Computed properties of La4Se3S3 (P-1)

This crystal was built from La2Se3 (P21/m) by making a 2 + 2 superlattice of Se and S (010) planes.

How was it computed?
We optimised the atoms and lattice with plane-wave PBEsol in VASP, keeping the symmetry. We then ran G0W0@r2SCAN (VASP) on the result. For comparison we relaxed it with the machine-learned potential PET-OMat-S.

Computing times, on virtual CPUs of a shared Intel Xeon server
Method | k-points | One run
PBEsol (VASP) | 3×3×3 | 4.4 min on 8 CPUs
r2SCAN (VASP) | 3×3×3 | 9.5 min on 16 CPUs
HSE06 (VASP) | 2×2×2 | 7.7 min on 16 CPUs
TPSSh (VASP) | 2×2×2 | 38 min on 16 CPUs
G0W0@r2SCAN (VASP) | 2×2×2 | 69 min on 16 CPUs
PET-OMat-S | n/a | under 1 s on 1 CPU
One run is the wall time to compute the 20-atom cell from scratch, at fixed geometry with those k-points, plus any analysis of its bands, orbitals and charges, which differs between methods.

The G0W0@r2SCAN gap is rough, as its basis and k-mesh aren't fully converged. The formation energy's elemental references include the S8 molecule. Optical values are for the mean permittivity over polarisations, from direct transitions, broadened by 0.1 eV or more, and lack excitons, local fields and phonons. They have a k-mesh of their own (4×4×4), which can leave them a few per cent off. For G0W0@r2SCAN they come from the transitions of PBEsol, all moved by the difference between the direct gaps, which can jump by a few tenths of an eV where that gap changes its k-point or its bands. The onset of absorption is not the band gap. In tests on known crystals, it was typically 23% too low in PBEsol and 8% too low in r2SCAN.

Where are the atoms?
data_La4Se3S3
_symmetry_space_group_name_H-M 'P-1'
_symmetry_Int_Tables_number 2
_cell_length_a 8.046
_cell_length_b 8.281
_cell_length_c 8.309
_cell_angle_alpha 89.99
_cell_angle_beta 89.98
_cell_angle_gamma 87.12
loop_
_atom_site_label
_atom_site_fract_x
_atom_site_fract_y
_atom_site_fract_z
S1 0.5137 0.3314 0.3781
Se1 0.4865 0.6686 0.1277
S2 0.1716 0.1094 0.3767
Se2 0.1865 0.1081 0.8738
S3 0.1189 0.6234 0.3758
Se3 0.88 0.3777 0.1253
La1 0.8064 0.1446 0.3822
La2 0.185 0.859 0.1324
La3 0.2605 0.3844 0.6163
La4 0.2638 0.3793 0.134

What does the calculation predict?
Property | Method and value
Band gap (eV) | PBEsol gives 0.70, G0W0@r2SCAN gives 1.61
Formation energy (eV/atom) | PBEsol gives −2.059, PET-OMat-S gives −2.060
Volume per atom (Å³) | PBEsol gives 27.64, PET-OMat-S gives 28.95
Onset of strong absorption (10 per μm), in eV | PBEsol gives 2.32, G0W0@r2SCAN gives 3.12

In PBEsol the gap is direct in this ordered cell; the valence edge is mainly Se p and S p.

What is known of its stability?
At 0 K, PET-OMat-S finds no imaginary vibration at the zone centre.